Relaxed structures: GaAl4As5

In GaAl4As5, every As atom was replaced by P or Sb. Each began in the structure of GaAl4As5, and the atoms and the lattice relaxed within its symmetry.

GaAl4As5 (I-4m2), relaxed in optB86b-vdW (VASP):
{"group": "I-4m2", "cell": {"a": 4.039, "c": 28.514}, "sites": [["Al", "4e", 0, 0, 0.2], ["Al", "4e", 0, 0, 0.4], ["As", "2c", 0, 0.5, 0.25], ["As", "4f", 0, 0.5, 0.0502], ["As", "4f", 0, 0.5, 0.65], ["Ga", "2a", 0, 0, 0]]}

GaAl4Sb5 (I-4m2), relaxed in optB86b-vdW (VASP):
{"group": "I-4m2", "cell": {"a": 4.385, "c": 30.89}, "sites": [["Al", "4e", 0, 0, 0.1999], ["Al", "4e", 0, 0, 0.4004], ["Ga", "2a", 0, 0, 0], ["Sb", "2c", 0, 0.5, 0.25], ["Sb", "4f", 0, 0.5, 0.0496], ["Sb", "4f", 0, 0.5, 0.6497]]}
